Relaxed structures: MnFe2Ni9

Biaxial strain was applied to MnFe2Ni9 in the (001) plane. Positive strain is tensile. The atoms and the rest of the lattice relaxed, so that the only stress is the imposed one.

MnFe2Ni9 (P4/mmm), -1% biaxial strain in the (001) plane, spin-polarized, relaxed in PBEsol (VASP):
{"group": "P4/mmm", "cell": {"a": 3.461, "c": 10.607}, "sites": [["Fe", "2g", 0, 0, 0.3334], ["Mn", "1a", 0, 0, 0], ["Ni", "1c", 0.5, 0.5, 0], ["Ni", "2e", 0, 0.5, 0.5], ["Ni", "2h", 0.5, 0.5, 0.3347], ["Ni", "4i", 0, 0.5, 0.1697]]}

MnFe2Ni9 (P4/mmm), -0.5% biaxial strain in the (001) plane, spin-polarized, relaxed in PBEsol (VASP):
{"group": "P4/mmm", "cell": {"a": 3.478, "c": 10.549}, "sites": [["Fe", "2g", 0, 0, 0.3334], ["Mn", "1a", 0, 0, 0], ["Ni", "1c", 0.5, 0.5, 0], ["Ni", "2e", 0, 0.5, 0.5], ["Ni", "2h", 0.5, 0.5, 0.3347], ["Ni", "4i", 0, 0.5, 0.1698]]}

MnFe2Ni9 (P4/mmm), +0.5% biaxial strain in the (001) plane, spin-polarized, relaxed in PBEsol (VASP):
{"group": "P4/mmm", "cell": {"a": 3.513, "c": 10.427}, "sites": [["Fe", "2g", 0, 0, 0.3334], ["Mn", "1a", 0, 0, 0], ["Ni", "1c", 0.5, 0.5, 0], ["Ni", "2e", 0, 0.5, 0.5], ["Ni", "2h", 0.5, 0.5, 0.3347], ["Ni", "4i", 0, 0.5, 0.1699]]}

MnFe2Ni9 (P4/mmm), +1% biaxial strain in the (001) plane, spin-polarized, relaxed in PBEsol (VASP):
{"group": "P4/mmm", "cell": {"a": 3.531, "c": 10.367}, "sites": [["Fe", "2g", 0, 0, 0.3335], ["Mn", "1a", 0, 0, 0], ["Ni", "1c", 0.5, 0.5, 0], ["Ni", "2e", 0, 0.5, 0.5], ["Ni", "2h", 0.5, 0.5, 0.3347], ["Ni", "4i", 0, 0.5, 0.17]]}

MnFe2Ni9 (P4/mmm), +1% biaxial strain in the (001) plane, other dimensions held, spin-polarized, relaxed in PBEsol (VASP):
{"group": "P4/mmm", "cell": {"a": 3.531, "c": 10.488}, "sites": [["Fe", "2g", 0, 0, 0.3334], ["Mn", "1a", 0, 0, 0], ["Ni", "1c", 0.5, 0.5, 0], ["Ni", "2e", 0, 0.5, 0.5], ["Ni", "2h", 0.5, 0.5, 0.3348], ["Ni", "4i", 0, 0.5, 0.17]]}
